Relaxed structures: Ta2O5

The amount of N in Ta2O5 was varied, by putting it in place of one O atom (site 1 of 3) in cells of 28 and 14 atoms. In each cell the atoms and the lattice relaxed.

N substituting for O (site 1 of 3) in Ta2O5 (C2/c), 5% N, spin-polarized, relaxed in r2SCAN (VASP):
28
Lattice="6.461 -2.4375 0.042 -1.3409 4.8749 5.3796 -1.341 -4.8758 5.3804" pbc="T T T"
O -0.339 -0.502 1.365
Ta 1.451 -1.192 1.459
O 3.306 -2.098 2.028
O 0.793 -2.703 2.574
O 4.32 0.264 2.838
O 1.809 -0.33 3.367
Ta 3.623 -1.223 3.983
Ta 0.789 -3.685 4.138
N 5.454 -1.981 4.079
Ta 0.815 1.229 4.135
O 2.61 -2.78 4.727
O 2.674 2.098 4.737
O 0.116 -2.188 5.27
O 0.132 2.707 5.27
O 3.658 -5.133 5.532
O 3.662 -0.278 5.56
O 1.138 -4.539 6.082
O 1.152 0.342 6.083
Ta 2.993 -3.638 6.656
O 4.788 -2.944 6.749
Ta 2.993 1.254 6.675
Ta 0.119 -1.189 6.813
O 1.964 -2.097 7.411
O -0.554 -2.706 7.937
O 2.987 0.258 8.226
O 0.464 -0.351 8.771
Ta 2.335 -1.238 9.347
O -2.345 0.506 9.415

N substituting for O (site 1 of 3) in Ta2O5 (C2/c), 5% N, spin-polarized, relaxed in PBEsol (VASP):
28
Lattice="6.4599 -2.4369 0.0507 -1.3337 4.8725 5.3623 -1.3331 -4.8736 5.3634" pbc="T T T"
O -0.336 -0.5 1.361
Ta 1.455 -1.187 1.472
O 3.303 -2.094 2.024
O 0.799 -2.697 2.577
O 4.315 0.257 2.823
O 1.808 -0.334 3.364
Ta 3.642 -1.238 3.96
N -1.001 0.466 4.033
Ta 0.793 -3.69 4.139
Ta 0.813 1.211 4.14
O 2.614 -2.784 4.712
O 2.68 2.097 4.726
O 0.126 -2.193 5.264
O 0.143 2.696 5.269
O 3.662 -5.123 5.51
O 3.662 -0.268 5.533
O 1.149 -4.534 6.068
O 1.169 0.343 6.072
Ta 2.999 -3.631 6.625
Ta 3.001 1.258 6.647
O 4.795 -2.942 6.738
Ta 0.128 -1.185 6.807
O 1.971 -2.092 7.387
O -0.534 -2.692 7.929
O 2.997 0.253 8.197
O 0.481 -0.352 8.748
Ta 2.344 -1.245 9.311
O -2.333 0.504 9.384

N substituting for O (site 1 of 3) in Ta2O5 (C2/c), 5% N, spin-polarized, relaxed in LDA (SIESTA):
28
Lattice="6.4052 -2.4048 0.0252 -1.3426 4.8096 5.2844 -1.3425 -4.8092 5.2841" pbc="T T T"
O -0.334 -0.457 1.339
Ta 1.433 -1.17 1.428
O 3.257 -2.053 1.974
O 0.768 -2.683 2.489
O 4.279 0.272 2.809
O 1.781 -0.347 3.31
Ta 3.61 -1.231 3.897
N -1.006 0.422 3.967
Ta 0.759 -3.647 4.057
Ta 0.78 1.182 4.061
O 2.574 -2.76 4.624
O 2.632 2.06 4.639
O 0.096 -2.144 5.138
O 0.106 2.682 5.139
O 3.622 -5.074 5.454
O 3.617 -0.271 5.471
O 1.122 -4.459 5.972
O 1.139 0.354 5.98
Ta 2.952 -3.576 6.523
Ta 2.961 1.247 6.543
O 4.725 -2.869 6.616
Ta 0.093 -1.163 6.691
O 1.924 -2.049 7.26
O -0.566 -2.665 7.77
O 2.955 0.27 8.103
O 0.452 -0.356 8.614
Ta 2.294 -1.232 9.172
O 4.055 -1.944 9.272

N substituting for O (site 1 of 3) in Ta2O5 (C2/c), 10% N, spin-polarized, relaxed in r2SCAN (VASP):
14
Lattice="0 4.8779 0 1.3352 0 -5.386 -6.5025 -2.439 -0.0591" pbc="T T T"
O -0.138 2.173 -5.27
O -2.657 2.773 -4.735
Ta -0.802 3.696 -4.148
Ta -3.698 1.257 -3.99
O 1.001 4.367 -4.039
O -1.843 0.334 -3.403
O -4.361 -0.266 -2.868
O -0.816 2.692 -2.605
O -3.34 2.103 -2.069
Ta -1.501 1.218 -1.458
Ta -4.333 -1.221 -1.294
N 0.334 0.469 -1.346
O -2.495 -0.336 -0.683
O -5.019 0.253 -0.147

N substituting for O (site 1 of 3) in Ta2O5 (C2/c), 10% N, spin-polarized, relaxed in PBEsol (VASP):
14
Lattice="0 4.8746 0 1.3269 0 -5.3598 -6.5065 -2.4373 -0.0699" pbc="T T T"
O -0.156 2.185 -5.261
O -2.659 2.777 -4.713
Ta -0.81 3.697 -4.149
Ta -3.706 1.26 -3.96
O 0.995 4.363 -4.02
O -1.857 0.34 -3.397
O -4.36 -0.253 -2.848
O -0.827 2.687 -2.6
O -3.35 2.099 -2.061
Ta -1.49 1.194 -1.471
Ta -4.353 -1.244 -1.279
N 0.332 0.481 -1.34
O -2.493 -0.338 -0.689
O -5.017 0.25 -0.15

N substituting for O (site 1 of 3) in Ta2O5 (C2/c), 10% N, spin-polarized, relaxed in LDA (SIESTA):
14
Lattice="0 4.8053 0 1.3474 0 -5.2759 -6.4519 -2.4026 -0.0307" pbc="T T T"
O -0.112 2.141 -5.122
O -2.599 2.753 -4.612
Ta -0.77 3.65 -4.052
O 1.011 4.346 -3.957
Ta -3.66 1.247 -3.892
O -1.832 0.35 -3.333
O -4.319 -0.262 -2.823
O -0.788 2.669 -2.493
O -3.303 2.055 -2.002
Ta -1.458 1.165 -1.417
Ta -4.32 -1.238 -1.252
N 0.337 0.424 -1.319
O -2.475 -0.347 -0.667
O -4.99 0.267 -0.176
